Tetragonal Cr2Pd5Pt from first principles

This crystal was derived from CrPt3 (Pm-3m) by replacing 83.3% of the Pt by Pd in an ordered pattern.

PBEsol: plane-wave DFT (VASP), gave the structure
MACE-MPA-0: machine-learned potential, relaxed for itself

Computing times, on virtual CPUs of a shared AMD EPYC server
Method | k-points | One run
PBEsol (VASP) | 9×9×9 | not given
r2SCAN-L (VASP) | 9×9×9 | not given
r2SCAN (our DFT code) | 9×9×9 | 1.8 min on 1 CPU
MACE-MPA-0 | n/a | under 1 s on 1 CPU
PBEsol+DMFT (w2dynamics) | 8×8×8 | not given
One run is the wall time to compute the 8-atom cell from scratch, at fixed geometry with those k-points, plus any analysis of its bands, orbitals and charges, which differs between methods. DMFT's k-points and times are for primitive cells, which can have fewer atoms, and one run covers its bands and all the iterations of its loop.

The anisotropy is the energy with the spins across an axis, as a mean over such directions, less that with them along it. Here that axis is the crystal's main axis of symmetry. It is the spin-orbit part alone, with no dipolar or shape energy, for a perfectly ordered crystal at 0 K, from the magnetic force theorem on a finer k-mesh than the one listed (in the first method, 16×16×16). In tests on 17 metals, PBEsol gave the measured sign for 16, but came within a factor of two for only 10. Bulk Cr2Pd5Pt was computed with parallel spins. At its relaxed geometry under PBEsol, the lower of two antiparallel starts ends about 45 meV per magnetic atom lower, so the moment, gap and stability given are not the ground state's.

Method | Formation energy (eV/atom) | Spin moment per atom (μB) | Volume per atom (Å³) | Magnetocrystalline anisotropy (positive for an easy axis), in meV/atom
PBEsol | −0.091 | 0.64 | 14.11 | 0.349
MACE-MPA-0 | −0.124 | n/a | 15.09 | n/a

It has no band gap in PBEsol, and the states at the Fermi level are mainly Pd d and Cr d. r2SCAN in our DFT code disagrees on the magnetocrystalline anisotropy (positive for an easy axis), giving 0.214 meV/atom. LDA in our DFT code disagrees on the magnetocrystalline anisotropy (positive for an easy axis), giving 0.250 meV/atom. Dynamical mean-field theory (PBEsol+DMFT in w2dynamics; U = 4.5 eV and J = 0.7 eV on Cr d; U = 5.1 eV and J = 0.7 eV on Pd d) describes the paramagnet at 600 K. Such results depend on U and J. The paramagnet is a bad metal, in which d electrons of Cr scatter too strongly to form quasiparticles, so it has no mass enhancement. It has unscreened d moments of up to 4.0 μB.

At 0 K, PBEsol in our DFT code finds no imaginary vibration at the zone centre. Its PBEsol energy of mixing from CrPt3 and CrPd3 in the Pm-3m structure is −10 meV/atom.

The crystal is tetragonal (I4/mmm). Its primitive cell in extended XYZ format, in Å:
8
Lattice="3.8349 0 3.8379 0 3.8349 3.8379 0 -3.8349 3.8379" pbc="T T T"
Cr 0 0 0
Cr 0 0 3.838
Pd 0 1.917 1.919
Pd 0 -1.917 1.919
Pd 1.917 0 1.919
Pd 1.917 0 5.757
Pd 1.917 -1.917 3.838
Pt 1.917 1.917 3.838